Relaxed structures: Ti2Sn

The amount of Er in Ti2Sn was varied, by putting it in place of one Sn atom in cells of 36, 18 and 12 atoms. In each cell the atoms and the lattice relaxed.

Er substituting for Sn in Ti2Sn (P63/mmc), 16.7% Er, spin-polarized, relaxed in PBEsol:
18
Lattice="4.6877 0 5.6565 -2.3438 4.0596 5.6565 -2.3438 -4.0596 5.6565" pbc="T T T"
Ti -0.033 -0.027 2.827
Ti -0.021 -0.073 5.698
Ti 4.603 0.048 5.698
Sn -0.024 -2.744 6.977
Sn -2.32 1.375 6.977
Sn 2.292 1.387 6.977
Ti -2.361 -1.347 7.185
Ti 2.326 -1.347 7.181
Ti -0.017 2.712 7.302
Ti 0.018 0.009 8.484
Ti -0.067 -2.672 9.788
Ti -2.361 1.302 9.788
Ti 2.376 1.388 9.788
Sn 2.326 -1.347 9.959
Sn -0.017 2.712 10.014
Er -2.361 -1.347 10.05
Ti 0.053 0.042 11.354
Ti -0.038 0.035 14.14

Er substituting for Sn in Ti2Sn (P63/mmc), 25% Er, spin-polarized, relaxed in PBEsol:
12
Lattice="4.7024 0 0 -2.3512 4.0724 0 0 0 11.3709" pbc="T T T"
Ti 0 2.715 1.294
Sn 2.351 1.357 1.45
Ti 0 0 2.734
Ti 2.351 1.357 4.264
Er 0 2.715 4.264
Ti 0 0 5.794
Sn 2.351 1.357 7.078
Ti 0 2.715 7.234
Ti 0 0 8.586
Ti 2.351 1.357 9.95
Sn 0 2.715 9.95
Ti 0 0 11.313
